Relaxed structures: RbAg3Cl6

In RbAg3Cl6, every Cl atom was replaced by F, Br or I. Each began in the structure of RbAg3Cl6, and the atoms and the lattice relaxed within its symmetry.

RbAg3Cl6 (Cmmm), unstable to distortion according to a learned potential, relaxed in PBEsol (GPAW):
{"group": "Cmmm", "cell": {"a": 9.192, "b": 13.536, "c": 4.093}, "sites": [["Ag", "2b", 0, 0.5, 0], ["Ag", "4f", 0.25, 0.25, 0.5], ["Cl", "4j", 0, 0.185, 0.5], ["Cl", "8p", 0.1868, 0.3745, 0], ["Rb", "2a", 0, 0, 0]]}

RbAg3F6 (Cmmm), unstable to distortion according to a learned potential, relaxed in PBEsol (GPAW):
{"group": "Cmmm", "cell": {"a": 7.962, "b": 11.645, "c": 3.621}, "sites": [["Ag", "2b", 0, 0.5, 0], ["Ag", "4f", 0.25, 0.25, 0.5], ["F", "4j", 0, 0.1845, 0.5], ["F", "8p", 0.1864, 0.375, 0], ["Rb", "2a", 0, 0, 0]]}

RbAg3Br6 (Cmmm), unstable to distortion according to a learned potential, relaxed in PBEsol (GPAW):
{"group": "Cmmm", "cell": {"a": 9.683, "b": 14.218, "c": 4.293}, "sites": [["Ag", "2b", 0, 0.5, 0], ["Ag", "4f", 0.25, 0.25, 0.5], ["Br", "4j", 0, 0.1826, 0.5], ["Br", "8p", 0.1892, 0.3741, 0], ["Rb", "2a", 0, 0, 0]]}

RbAg3I6 (Cmmm), unstable to distortion according to a learned potential, relaxed in PBEsol (GPAW):
{"group": "Cmmm", "cell": {"a": 10.343, "b": 15.279, "c": 4.542}, "sites": [["Ag", "2b", 0, 0.5, 0], ["Ag", "4f", 0.25, 0.25, 0.5], ["I", "4j", 0, 0.1811, 0.5], ["I", "8p", 0.1919, 0.375, 0], ["Rb", "2a", 0, 0, 0]]}

RbAg3Br6 (Cmmm), held on the lattice of RbAg3Cl6, relaxed in r2SCAN (VASP):
{"group": "Cmmm", "cell": {"a": 9.301, "b": 13.794, "c": 4.103}, "sites": [["Ag", "2b", 0, 0.5, 0], ["Ag", "4f", 0.25, 0.25, 0.5], ["Br", "4j", 0, 0.1788, 0.5], ["Br", "8p", 0.1937, 0.3756, 0], ["Rb", "2a", 0, 0, 0]]}

RbAg3Br6 (Cmmm), held on the lattice of RbAg3Cl6, relaxed in PBEsol (GPAW):
{"group": "Cmmm", "cell": {"a": 9.193, "b": 13.536, "c": 4.093}, "sites": [["Ag", "2b", 0, 0.5, 0], ["Ag", "4f", 0.25, 0.25, 0.5], ["Br", "4j", 0, 0.1771, 0.5], ["Br", "8p", 0.1953, 0.3746, 0], ["Rb", "2a", 0, 0, 0]]}
